Relaxed structures: Ga3Al3P4Sb2

In Ga3Al3P4Sb2, one Sb atom in 4 (next to 4 Ga) was replaced by As, Sn or Te. All runs used one cell of 24 atoms, in which the atoms and the lattice relaxed.

As substituting for Sb (next to 4 Ga) in Ga3Al3P4Sb2 (Pmm2), 1 in 4, relaxed in PBEsol (VASP):
{"group": "Amm2", "cell": {"a": 11.98, "b": 7.97, "c": 11.257}, "sites": [["Al", "2b", 0.5, 0, 0.0206], ["Al", "2b", 0.5, 0, 0.5213], ["Al", "8f", 0.3174, 0.2493, 0.242], ["As", "2a", 0, 0, 0.6249], ["Ga", "4c", 0.1682, 0, 0.4953], ["Ga", "4c", 0.1781, 0, 0.9902], ["Ga", "4d", 0, 0.2396, 0.7609], ["P", "4c", 0.3253, 0, 0.6253], ["P", "4c", 0.3285, 0, 0.1253], ["P", "8f", 0.165, 0.2499, 0.8753], ["Sb", "2a", 0, 0, 0.1238], ["Sb", "4e", 0.5, 0.2499, 0.373]]}

Sn substituting for Sb (next to 4 Ga) in Ga3Al3P4Sb2 (Pmm2), 1 in 4, relaxed in PBEsol (VASP):
{"group": "Amm2", "cell": {"a": 12.094, "b": 7.83, "c": 11.534}, "sites": [["Al", "2b", 0.5, 0, 0.0222], ["Al", "2b", 0.5, 0, 0.522], ["Al", "8f", 0.3181, 0.2484, 0.7406], ["Ga", "4c", 0.1777, 0, 0.494], ["Ga", "4c", 0.1792, 0, 0.991], ["Ga", "4d", 0, 0.2423, 0.7742], ["P", "4c", 0.3292, 0, 0.1242], ["P", "4c", 0.3305, 0, 0.6228], ["P", "8f", 0.1698, 0.2489, 0.3747], ["Sb", "2a", 0, 0, 0.1239], ["Sb", "4e", 0.5, 0.2499, 0.3702], ["Sn", "2a", 0, 0, 0.6182]]}

Te substituting for Sb (next to 4 Ga) in Ga3Al3P4Sb2 (Pmm2), 1 in 4, relaxed in PBEsol (VASP):
{"group": "Amm2", "cell": {"a": 12.129, "b": 8.057, "c": 11.223}, "sites": [["Al", "2b", 0.5, 0, 0.02], ["Al", "2b", 0.5, 0, 0.521], ["Al", "8f", 0.3195, 0.2488, 0.2405], ["Ga", "4c", 0.1814, 0, 0.9911], ["Ga", "4c", 0.1868, 0, 0.4857], ["Ga", "4d", 0, 0.2408, 0.2731], ["P", "4c", 0.3293, 0, 0.6271], ["P", "4c", 0.3299, 0, 0.1258], ["P", "8f", 0.169, 0.2483, 0.8755], ["Sb", "2a", 0, 0, 0.1202], ["Sb", "4e", 0.5, 0.2497, 0.3729], ["Te", "2a", 0, 0, 0.6233]]}
